Relaxed structures: Ag2InNiF8

In Ag2InNiF8, every Ag atom was replaced by Li, Na, Cu or Au. Each began in the structure of Ag2InNiF8, and the atoms and the lattice relaxed within its symmetry.

Na2InNiF8 (P2/m), held on the lattice of Ag2InNiF8, spin-polarized, relaxed in rev-vdW-DF2 (VASP):
{"group": "P2/m", "cell": {"a": 5.182, "b": 6.466, "c": 5.198, "beta": 91.27}, "sites": [["F", "2m", 0.2512, 0, 0.2512], ["F", "2n", 0.2167, 0.5, 0.2167], ["F", "4o", 0.3241, 0.2305, 0.6751], ["In", "1h", 0.5, 0.5, 0.5], ["Na", "2i", 0, 0.2431, 0], ["Ni", "1g", 0.5, 0, 0.5]]}
